Relaxed structures: Zr4CoPd

Films of Zr4CoPd with (101) faces were cut to different thicknesses. Each has the bulk's composition, and bare surfaces. The in-plane lattice was held at the bulk's, and all atoms relaxed.

Zr4CoPd (P4/mcc), relaxed in PBEsol:
{"group": "P4/mcc", "cell": {"a": 6.44, "c": 5.376}, "sites": [["Co", "2a", 0, 0, 0.25], ["Pd", "2c", 0.5, 0.5, 0.25], ["Zr", "8m", 0.1524, 0.3247, 0]]}

Zr4CoPd (P4/mcc), relaxed in r2SCAN+rVV10:
{"group": "P4/mcc", "cell": {"a": 6.472, "c": 5.447}, "sites": [["Co", "2a", 0, 0, 0.25], ["Pd", "2c", 0.5, 0.5, 0.25], ["Zr", "8m", 0.1526, 0.3234, 0]]}

The (101) surface of Zr4CoPd (P4/mcc), 4.1 Å film, relaxed in r2SCAN:
12
Lattice="6.4914 0 0 0 8.49 0 0 0 15.8681" pbc="T T F"
Zr 0.867 5.27 6.641
Zr 4.493 0.915 6.715
Pd 3.277 3.53 6.907
Co 0.013 7.789 7.11
Zr 4.365 6.064 7.234
Zr 1.009 1.685 7.258
Zr 5.483 3.327 8.61
Zr 2.127 7.438 8.634
Co 6.479 5.713 8.758
Pd 3.214 1.483 8.961
Zr 1.998 4.097 9.153
Zr 5.624 8.233 9.227

The (101) surface of Zr4CoPd (P4/mcc), 4.1 Å film, relaxed in PBEsol:
12
Lattice="6.4406 0 0 0 8.3889 0 0 0 15.8681" pbc="T T F"
Zr 4.361 0.831 6.739
Zr 0.875 5.181 6.669
Pd 3.278 3.441 6.887
Co 0.012 7.685 7.099
Zr 0.984 1.672 7.249
Zr 4.313 5.95 7.272
Zr 5.457 3.281 8.619
Zr 2.128 7.392 8.596
Co 6.429 5.656 8.769
Pd 3.163 1.511 8.981
Zr 2.08 4.121 9.129
Zr 5.566 8.161 9.199

The (101) surface of Zr4CoPd (P4/mcc), 4.1 Å film, relaxed in r2SCAN+rVV10:
12
Lattice="6.4729 0 0 0 8.4594 0 0 0 15.8681" pbc="T T F"
Zr 0.866 5.243 6.641
Zr 4.475 0.909 6.706
Pd 3.268 3.514 6.91
Co 0.011 7.76 7.107
Zr 4.351 6.041 7.233
Zr 1.008 1.683 7.251
Zr 5.465 3.311 8.617
Zr 2.122 7.413 8.635
Co 6.462 5.694 8.761
Pd 3.205 1.48 8.958
Zr 1.998 4.085 9.162
Zr 5.607 8.21 9.227

The (101) surface of Zr4CoPd (P4/mcc), 6.2 Å film, relaxed in r2SCAN:
18
Lattice="6.4914 0 0 0 8.49 0 0 0 17.9302" pbc="T T F"
Zr 4.577 0.916 6.63
Pd 3.263 3.477 6.719
Zr 0.899 5.55 6.697
Co 6.318 7.741 7.085
Zr 1.115 1.576 7.254
Zr 4.316 6.124 7.3
Zr 5.536 3.396 8.506
Zr 2.115 7.545 8.855
Pd 3.353 1.637 8.965
Co 6.288 5.882 8.965
Zr 2.115 4.218 9.076
Zr 5.536 8.367 9.424
Zr 4.316 5.639 10.63
Zr 1.115 1.697 10.676
Co 6.318 4.023 10.845
Zr 0.899 6.213 11.233
Pd 3.263 8.287 11.211
Zr 4.577 2.358 11.3

The (101) surface of Zr4CoPd (P4/mcc), 6.2 Å film, relaxed in PBEsol:
18
Lattice="6.4406 0 0 0 8.3889 0 0 0 17.9302" pbc="T T F"
Zr 4.475 0.858 6.654
Zr 0.924 5.409 6.724
Pd 3.229 3.404 6.765
Co 6.279 7.606 7.082
Zr 1.073 1.552 7.284
Zr 4.294 5.999 7.326
Zr 5.505 3.321 8.535
Zr 2.128 7.443 8.801
Pd 3.305 1.617 8.965
Co 6.288 5.812 8.965
Zr 2.128 4.18 9.129
Zr 5.505 8.302 9.395
Zr 1.073 1.683 10.647
Zr 4.294 5.625 10.604
Co 6.279 4.017 10.848
Zr 0.924 6.214 11.207
Pd 3.229 8.219 11.165
Zr 4.475 2.376 11.276

The (101) surface of Zr4CoPd (P4/mcc), 6.2 Å film, relaxed in r2SCAN+rVV10:
18
Lattice="6.4729 0 0 0 8.4594 0 0 0 17.9302" pbc="T T F"
Zr 4.55 0.906 6.621
Pd 3.256 3.46 6.734
Zr 0.9 5.51 6.694
Co 6.305 7.706 7.081
Zr 1.11 1.573 7.249
Zr 4.306 6.093 7.301
Zr 5.522 3.376 8.518
Zr 2.11 7.518 8.84
Pd 3.339 1.631 8.965
Co 6.276 5.86 8.965
Zr 2.11 4.203 9.09
Zr 5.522 8.345 9.412
Zr 4.306 5.628 10.63
Zr 1.11 1.688 10.681
Co 6.305 4.015 10.849
Zr 0.9 6.211 11.236
Pd 3.256 8.261 11.196
Zr 4.55 2.355 11.309

The (101) surface of Zr4CoPd (P4/mcc), 8.2 Å film, relaxed in r2SCAN:
24
Lattice="6.4914 0 0 0 8.49 0 0 0 19.9924" pbc="T T F"
Zr 4.6 0.929 6.534
Zr 0.97 5.37 6.639
Pd 3.259 3.532 6.826
Co 6.436 7.735 7.028
Zr 1.059 1.665 7.252
Zr 4.428 6.104 7.305
Zr 5.53 3.381 8.584
Zr 2.132 7.488 8.657
Pd 3.278 1.568 8.835
Co 6.481 5.801 8.866
Zr 2.093 4.216 9.281
Zr 5.491 8.373 9.278
Zr 1 1.651 10.714
Zr 4.399 5.808 10.711
Co 0.011 4.223 11.126
Pd 3.214 8.457 11.157
Zr 4.359 2.536 11.336
Zr 0.962 6.643 11.408
Zr 2.063 3.92 12.688
Zr 5.433 8.36 12.74
Co 0.056 2.29 12.964
Pd 3.232 6.493 13.167
Zr 5.521 4.654 13.354
Zr 1.891 0.606 13.459

The (101) surface of Zr4CoPd (P4/mcc), 8.2 Å film, relaxed in PBEsol:
24
Lattice="6.4406 0 0 0 8.3889 0 0 0 19.9924" pbc="T T F"
Zr 4.431 0.798 6.588
Zr 0.933 5.228 6.679
Pd 3.202 3.409 6.851
Co 6.342 7.578 7.039
Zr 0.971 1.61 7.294
Zr 4.343 5.945 7.368
Zr 5.461 3.293 8.631
Zr 2.129 7.392 8.626
Pd 3.222 1.556 8.883
Co 6.429 5.711 8.89
Zr 2.091 4.174 9.3
Zr 5.454 8.277 9.288
Zr 0.987 1.628 10.704
Zr 4.35 5.731 10.693
Co 0.012 4.194 11.103
Pd 3.219 8.349 11.11
Zr 4.311 2.513 11.366
Zr 0.979 6.612 11.362
Zr 2.098 3.96 12.624
Zr 5.469 8.295 12.699
Co 0.099 2.327 12.953
Pd 3.239 6.496 13.141
Zr 5.508 4.677 13.314
Zr 2.009 0.718 13.405

The (101) surface of Zr4CoPd (P4/mcc), 8.2 Å film, relaxed in r2SCAN+rVV10:
24
Lattice="6.4729 0 0 0 8.4594 0 0 0 19.9924" pbc="T T F"
Zr 4.542 0.896 6.538
Zr 0.959 5.326 6.638
Pd 3.242 3.498 6.835
Co 6.406 7.692 7.025
Zr 1.031 1.651 7.256
Zr 4.405 6.06 7.316
Zr 5.506 3.351 8.601
Zr 2.128 7.459 8.642
Pd 3.256 1.565 8.851
Co 6.461 5.775 8.869
Zr 2.086 4.202 9.288
Zr 5.476 8.347 9.276
Zr 0.997 1.641 10.716
Zr 4.386 5.787 10.705
Co 0.012 4.213 11.123
Pd 3.217 8.423 11.141
Zr 4.345 2.529 11.35
Zr 0.967 6.637 11.392
Zr 2.068 3.929 12.677
Zr 5.442 8.337 12.736
Co 0.067 2.297 12.968
Pd 3.231 6.49 13.158
Zr 5.514 4.662 13.354
Zr 1.931 0.632 13.454
